Relaxed structures: ZrTi7N8

One point defect at a time was put into ZrTi7N8: N vacancy (site 2 of 3); Ti vacancy (site 2 of 4). The perfect cell has 32 atoms. Its lattice was held, and the atoms relaxed.

ZrTi7N8 (Cmmm), relaxed in r2SCAN:
{"group": "Cmmm", "cell": {"a": 6.064, "b": 8.562, "c": 6.062}, "sites": [["N", "4i", 0, 0.2564, 0], ["N", "4j", 0, 0.2499, 0.5], ["N", "8o", 0.2439, 0.5, 0.2565], ["Ti", "2b", 0, 0.5, 0], ["Ti", "2c", 0, 0.5, 0.5], ["Ti", "2d", 0, 0, 0.5], ["Ti", "8m", 0.25, 0.25, 0.2562], ["Zr", "2a", 0, 0, 0]]}

ZrTi7N8 (Cmmm), relaxed in PBEsol:
{"group": "Cmmm", "cell": {"a": 6.022, "b": 8.505, "c": 6.018}, "sites": [["N", "4i", 0, 0.2566, 0], ["N", "4j", 0, 0.2499, 0.5], ["N", "8o", 0.2437, 0.5, 0.2568], ["Ti", "2b", 0, 0.5, 0], ["Ti", "2c", 0, 0.5, 0.5], ["Ti", "2d", 0, 0, 0.5], ["Ti", "8m", 0.25, 0.25, 0.2554], ["Zr", "2a", 0, 0, 0]]}

ZrTi7N8 (Cmmm), relaxed in r2SCAN+rVV10:
{"group": "Cmmm", "cell": {"a": 6.053, "b": 8.546, "c": 6.049}, "sites": [["N", "4i", 0, 0.2565, 0], ["N", "4j", 0, 0.2499, 0.5], ["N", "8o", 0.2439, 0.5, 0.2566], ["Ti", "2b", 0, 0.5, 0], ["Ti", "2c", 0, 0.5, 0.5], ["Ti", "2d", 0, 0, 0.5], ["Ti", "8m", 0.25, 0.25, 0.256], ["Zr", "2a", 0, 0, 0]]}

A neutral N vacancy (site 2 of 3) in ZrTi7N8 (Cmmm), 32-atom cell, relaxed in r2SCAN:
31
Lattice="-6.0643 0 0 3.0322 -4.2812 6.0615 -3.0322 4.2812 6.0615" pbc="T T T"
Zr -0.016 0 0.015
N -4.485 0 1.546
Ti -5.994 0 3.067
Ti -3.07 0 3.075
Ti -1.52 -2.138 4.531
Ti 1.517 -2.148 4.486
N -4.501 0 4.506
N -1.543 0 4.473
Ti -4.547 2.148 4.486
Ti -1.52 2.138 4.531
Ti -3.015 0 6.038
N 0.012 -2.2 6.073
N -3.039 -2.081 6.062
Zr -0.018 0 6.05
N -3.039 2.081 6.062
N -6.053 2.2 6.073
Ti -1.516 -2.19 7.612
Ti -4.533 -2.043 7.612
N -4.512 0 7.617
N -1.55 0 7.617
Ti -4.533 2.043 7.612
Ti -7.581 2.19 7.612
N -3.041 -2.138 9.092
N 0.015 -2.143 9.08
Ti -3.008 0 9.094
Ti -0.022 0 9.122
N -6.049 2.143 9.08
N -3.041 2.138 9.092
N -4.538 0 10.576
N -1.565 0 10.581
Ti -3.108 0 12.062

A neutral N vacancy (site 2 of 3) in ZrTi7N8 (Cmmm), 32-atom cell, relaxed in PBEsol:
31
Lattice="-6.0225 0 0 3.0112 -4.2525 6.0184 -3.0112 4.2525 6.0184" pbc="T T T"
Zr -0.009 0 0.008
N -4.458 0 1.537
Ti -5.944 0 3.053
Ti -3.051 0 3.051
N -1.533 0 4.437
Ti -1.509 -2.122 4.499
Ti 1.506 -2.133 4.462
N -4.467 0 4.472
Ti -4.516 2.133 4.462
Ti -1.509 2.122 4.499
N 0.014 -2.189 6.031
N -3.019 -2.068 6.022
Ti -2.995 0 5.993
Zr -0.018 0 6.007
N -3.019 2.068 6.022
N -6.008 2.189 6.031
Ti -1.504 -2.173 7.554
Ti -4.502 -2.02 7.555
N -4.48 0 7.565
N -1.543 0 7.565
Ti -4.502 2.02 7.555
Ti -7.526 2.173 7.554
N -3.02 -2.127 9.025
N 0.015 -2.129 9.015
Ti -2.99 0 9.034
N -6.008 2.129 9.015
N -3.02 2.127 9.025
Ti -0.023 0 9.055
N -4.507 0 10.501
N -1.556 0 10.507
Ti -3.09 0 11.972

A neutral N vacancy (site 2 of 3) in ZrTi7N8 (Cmmm), 32-atom cell, relaxed in r2SCAN+rVV10:
31
Lattice="-6.0531 0 0 3.0265 -4.273 6.0491 -3.0265 4.273 6.0491" pbc="T T T"
Zr -0.018 0 0.017
N -4.476 0 1.543
Ti -5.984 0 3.06
Ti -3.061 0 3.066
Ti -1.516 -2.135 4.523
Ti 1.515 -2.143 4.477
N -4.492 0 4.496
N -1.54 0 4.464
Ti -4.538 2.143 4.477
Ti -1.516 2.135 4.523
N -3.034 -2.077 6.049
Ti -3.009 0 6.026
Zr -0.017 0 6.037
N -3.034 2.077 6.049
N 0.012 -2.196 6.061
N -6.041 2.196 6.061
Ti -1.514 -2.184 7.596
Ti -4.525 -2.043 7.596
N -4.504 0 7.602
N -1.547 0 7.602
Ti -4.525 2.043 7.596
Ti -7.567 2.184 7.596
N -3.035 -2.133 9.074
N 0.015 -2.138 9.061
Ti -3.003 0 9.075
Ti -0.022 0 9.103
N -6.038 2.138 9.061
N -3.035 2.133 9.074
N -4.53 0 10.555
N -1.563 0 10.559
Ti -3.101 0 12.039

A neutral Ti vacancy (site 2 of 4) in ZrTi7N8 (Cmmm), 32-atom cell, relaxed in r2SCAN:
{"group": "Immm", "cell": {"a": 6.064, "b": 8.562, "c": 12.123}, "sites": [["N", "4g", 0, 0.2451, 0], ["N", "4h", 0, 0.2492, 0.5], ["N", "8l", 0, 0.2553, 0.2499], ["N", "8m", 0.2407, 0.5, 0.3796], ["N", "8m", 0.2481, 0, 0.3743], ["Ti", "2a", 0, 0, 0], ["Ti", "2b", 0, 0.5, 0.5], ["Ti", "2c", 0, 0, 0.5], ["Ti", "4j", 0, 0.5, 0.2459], ["Ti", "16o", 0.2435, 0.2606, 0.1195], ["Zr", "4i", 0, 0, 0.2424]]}

A neutral Ti vacancy (site 2 of 4) in ZrTi7N8 (Cmmm), 32-atom cell, relaxed in PBEsol:
{"group": "Immm", "cell": {"a": 6.022, "b": 8.505, "c": 12.037}, "sites": [["N", "4g", 0, 0.2464, 0], ["N", "4h", 0, 0.2493, 0.5], ["N", "8l", 0, 0.2556, 0.25], ["N", "8m", 0.2409, 0.5, 0.3794], ["N", "8m", 0.2499, 0, 0.3753], ["Ti", "2a", 0, 0, 0], ["Ti", "2b", 0, 0.5, 0.5], ["Ti", "2c", 0, 0, 0.5], ["Ti", "4j", 0, 0.5, 0.2459], ["Ti", "16o", 0.2441, 0.259, 0.1199], ["Zr", "4i", 0, 0, 0.2436]]}

A neutral Ti vacancy (site 2 of 4) in ZrTi7N8 (Cmmm), 32-atom cell, relaxed in r2SCAN+rVV10:
{"group": "Immm", "cell": {"a": 6.053, "b": 8.546, "c": 12.098}, "sites": [["N", "4g", 0, 0.2453, 0], ["N", "4h", 0, 0.2493, 0.5], ["N", "8l", 0, 0.2553, 0.2501], ["N", "8m", 0.2406, 0.5, 0.3795], ["N", "8m", 0.2486, 0, 0.3746], ["Ti", "2a", 0, 0, 0], ["Ti", "2b", 0, 0.5, 0.5], ["Ti", "2c", 0, 0, 0.5], ["Ti", "4j", 0, 0.5, 0.2458], ["Ti", "16o", 0.2436, 0.2603, 0.1196], ["Zr", "4i", 0, 0, 0.2426]]}
